Relaxed structures: WAl4

In WAl4, one W atom in 6 (10-fold site) was replaced by Mo or Ta. All runs used one cell of 30 atoms, in which the atoms and the lattice relaxed.

Mo substituting for W (10-fold site) in WAl4 (Cm), 1 in 6, relaxed in r2SCAN:
30
Lattice="4.362 -0.0001 5.123 -6.1223 0 5.1302 2.6212 -8.8425 -0.0016" pbc="T T T"
Mo 0.002 0 0.005
Al 1.493 -6.639 0.955
Al 1.49 -1.361 1.549
Al 1.196 -4.141 2.116
Al -1.244 0 2.461
W 0.258 -6.431 3.403
W -2.362 -2.41 3.405
W 2.876 -2.419 3.397
Al -2.394 -6.756 3.982
Al 2.856 -6.756 3.979
Al 0.235 -2.089 3.981
Al -3.433 0.001 4.313
Al 1.816 0 4.311
Al -3.606 -4.413 4.726
Al -0.985 -4.428 4.725
Al 1.636 -4.417 4.723
Al 4.257 -4.426 4.72
W -0.881 -0.001 5.129
Al 0.614 -6.638 6.09
Al -2.006 -2.205 6.092
Al 3.233 -2.204 6.08
Al -2.011 -7.483 6.679
Al 3.233 -7.483 6.678
Al 0.612 -1.36 6.68
Al -2.305 -4.706 7.244
Al 2.937 -4.704 7.242
Al 0.316 -4.136 7.243
Al -2.127 0 7.592
W -0.624 -6.424 8.525
Al -0.653 -2.085 9.105

Mo substituting for W (10-fold site) in WAl4 (Cm), 1 in 6, relaxed in PBEsol:
30
Lattice="4.3547 -0.0002 5.1163 -6.1279 -0.0001 5.1368 2.6207 -8.8392 -0.0048" pbc="T T T"
Mo 0.001 0 0.003
Al 1.464 -6.652 0.945
Al 1.472 -1.362 1.554
Al 1.221 -4.152 2.111
Al -1.237 0 2.467
W 0.257 -6.426 3.399
W -2.362 -2.412 3.405
W 2.875 -2.42 3.39
Al -2.396 -6.753 3.985
Al 2.854 -6.752 3.976
Al 0.234 -2.089 3.981
Al -3.435 0.001 4.32
Al 1.815 0 4.311
Al -3.609 -4.413 4.731
Al -0.988 -4.425 4.727
Al 1.633 -4.417 4.722
Al 4.253 -4.422 4.715
W -0.89 -0.001 5.126
Al 0.579 -6.651 6.08
Al -2.041 -2.19 6.086
Al 3.198 -2.187 6.066
Al -2.035 -7.479 6.686
Al 3.207 -7.478 6.68
Al 0.588 -1.361 6.685
Al -2.287 -4.692 7.241
Al 2.956 -4.689 7.233
Al 0.335 -4.147 7.237
Al -2.127 0 7.601
W -0.632 -6.419 8.522
Al -0.662 -2.085 9.105

Mo substituting for W (10-fold site) in WAl4 (Cm), 1 in 6, relaxed in HSE06:
30
Lattice="4.355 0.0002 5.1266 -6.1343 -0.0001 5.1523 2.6221 -8.8604 -0.0066" pbc="T T T"
Mo 0.016 0.001 0.018
Al 1.445 -6.695 0.93
Al 1.459 -1.364 1.573
Al 1.247 -4.185 2.11
Al -1.24 0 2.485
W 0.25 -6.439 3.397
W -2.372 -2.421 3.403
W 2.869 -2.431 3.387
Al -2.401 -6.782 4.005
Al 2.854 -6.78 3.994
Al 0.232 -2.083 4.001
Al -3.43 0.001 4.34
Al 1.825 0 4.33
Al -3.614 -4.432 4.73
Al -0.991 -4.427 4.725
Al 1.63 -4.437 4.719
Al 4.253 -4.424 4.711
W -0.877 0 5.155
Al 0.556 -6.691 6.081
Al -2.066 -2.169 6.087
Al 3.178 -2.166 6.063
Al -2.053 -7.498 6.719
Al 3.194 -7.496 6.71
Al 0.572 -1.364 6.716
Al 2.981 -4.678 7.244
Al 0.358 -4.178 7.249
Al -2.265 -4.68 7.255
Al -2.131 0 7.633
W -0.642 -6.43 8.533
Al -0.669 -2.076 9.138

Ta substituting for W (10-fold site) in WAl4 (Cm), 1 in 6, relaxed in r2SCAN:
30
Lattice="4.3617 -0.0617 5.1181 -6.1458 -0.0037 5.1456 2.6761 -8.8902 0.0582" pbc="T T T"
Al 1.501 -6.676 1.019
Al 1.556 -1.431 1.513
Al 1.24 -4.178 2.168
Al 1.426 -8.872 2.543
W 0.27 -6.439 3.46
W -2.355 -2.406 3.459
W 2.927 -2.366 3.501
Al 0.236 -2.136 3.945
Al -2.387 -6.789 4.042
Al 2.847 -6.783 4.039
Al 4.375 -8.859 4.267
Al -0.784 -8.865 4.394
Al -0.979 -4.46 4.769
Al 4.275 -4.505 4.768
Al -3.592 -4.438 4.804
Al 1.652 -4.442 4.792
Ta 4.264 -0.176 5.043
W -0.909 -0.06 5.124
Al 0.629 -6.691 6.126
Al 3.328 -2.392 6.231
Al -1.945 -2.277 6.156
Al 0.715 -1.428 6.606
Al 3.258 -7.598 6.742
Al -2.026 -7.579 6.755
Al -2.281 -4.767 7.296
Al 2.953 -4.832 7.286
Al 0.343 -4.218 7.291
Al 0.484 -8.874 7.565
W -0.623 -6.487 8.594
Al -0.586 -2.209 9.056

Ta substituting for W (10-fold site) in WAl4 (Cm), 1 in 6, relaxed in PBEsol:
30
Lattice="4.3536 -0.0514 5.1129 -6.1549 -0.0046 5.1578 2.6668 -8.8806 0.0441" pbc="T T T"
Al 1.472 -6.682 1.004
Al 1.521 -1.42 1.531
Al 1.262 -4.18 2.155
Al 1.416 -8.867 2.531
W 0.267 -6.434 3.45
W -2.359 -2.409 3.456
W 2.924 -2.366 3.48
Al -2.389 -6.78 4.036
Al 2.844 -6.773 4.023
Al 0.232 -2.134 3.962
Al 4.368 -8.856 4.27
Al -0.798 -8.863 4.387
Al -0.985 -4.452 4.77
Al 4.269 -4.492 4.759
Al -3.601 -4.442 4.803
Al 1.645 -4.439 4.78
Ta 4.263 -0.152 5.037
W -0.92 -0.05 5.124
Al 0.589 -6.69 6.114
Al -2 -2.255 6.143
Al 3.267 -2.352 6.201
Al 0.652 -1.41 6.646
Al 3.226 -7.568 6.732
Al -2.052 -7.559 6.751
Al 2.968 -4.798 7.274
Al -2.268 -4.746 7.293
Al 0.354 -4.217 7.284
Al 0.478 -8.868 7.563
W -0.634 -6.483 8.589
Al -0.603 -2.203 9.078

Ta substituting for W (10-fold site) in WAl4 (Cm), 1 in 6, relaxed in HSE06:
30
Lattice="4.3486 -0.0635 5.1171 -6.1686 -0.0044 5.1798 2.6792 -8.9099 0.0517" pbc="T T T"
Al 1.453 -6.738 0.992
Al 1.512 -1.435 1.553
Al 1.291 -4.215 2.156
Al 1.423 -8.897 2.56
W 0.26 -6.447 3.452
W -2.366 -2.423 3.458
W 2.933 -2.359 3.496
Al 2.842 -6.805 4.04
Al 0.23 -2.133 3.988
Al -2.396 -6.817 4.064
Al 4.373 -8.874 4.289
Al -0.783 -8.893 4.417
Al -3.603 -4.472 4.822
Al -0.989 -4.459 4.774
Al 1.644 -4.469 4.786
Al 4.268 -4.513 4.758
Ta 4.261 -0.201 5.038
W -0.913 -0.053 5.152
Al 0.566 -6.733 6.116
Al -2.02 -2.247 6.147
Al 3.249 -2.372 6.222
Al 0.63 -1.415 6.684
Al -2.071 -7.597 6.794
Al 3.206 -7.592 6.766
Al 2.987 -4.812 7.284
Al -2.252 -4.748 7.309
Al 0.369 -4.257 7.3
Al 0.468 -8.885 7.588
W -0.651 -6.498 8.605
Al -0.592 -2.229 9.117
